Tetragonal Ta3Si2 from first principles

Ta3Si2 was modelled from Nb3Si2 (P4/mbm) by replacing Nb by Ta.

Method
The geometry is from r2SCAN (VASP, 450 eV cutoff) under symmetry constraints. Single-point runs followed with the hybrid HSE06 (VASP). Values from PBEsol (VASP) and the machine-learned potential PET-OMAD-S follow a separate relaxation.

Computing times, on virtual CPUs of a shared Intel Xeon server
Method | k-points | One run
r2SCAN (VASP) | 5×5×9 | not given
PBEsol (VASP) | 5×5×9 | not given
rSCAN (Quantum ESPRESSO) | 5×5×9 | 9 min on 4 CPUs
MS-B86bl (VASP) | 5×5×9 | not given
HSE06 (VASP) | 6×6×10 | not given
PET-OMAD-S | n/a | under 1 s on 1 CPU
One run is the wall time to compute the 10-atom cell from scratch, at fixed geometry with those k-points, plus any analysis of its bands, orbitals and charges, which differs between methods. HSE06 (VASP) takes its exact exchange from every second k-point along each axis.

HSE06 tends to make a metal's bands too wide and its moments too large, so a GGA is often nearer to measurement. The density of states is a broadened average over interpolated bands, and can be 20% or more from the value at the Fermi level itself.

Structure
The crystal is tetragonal, P4/mbm (No. 127), with a = 6.682 Å, c = 3.505 Å. Its sites are Si 4g (0.128, 0.372, 0); Ta 2a (0, 0, 0), 4h (0.330, 0.170, 1/2).

Properties
Formation energy (eV/atom): r2SCAN gives −0.594, PBEsol gives −0.610, PET-OMAD-S gives −0.653
Volume per atom (Å³): r2SCAN gives 15.65, PBEsol gives 15.47, PET-OMAD-S gives 15.43
Bulk modulus (GPa): r2SCAN gives 224, PBEsol gives 224, PET-OMAD-S gives 204
Density of states within 0.4 eV of E_F (states/eV per atom): r2SCAN gives 0.49, HSE06 gives 0.41, PBEsol gives 0.53
Shear modulus (GPa): r2SCAN gives 126, PBEsol gives 121, PET-OMAD-S gives 113
Debye temperature from elasticity (K): r2SCAN gives 416, PBEsol gives 408, PET-OMAD-S gives 393

It has no band gap in r2SCAN, and the states at the Fermi level are mainly Ta d. It has none in HSE06 either.

Stability
At 0 K, PBEsol finds no imaginary vibration at the zone centre.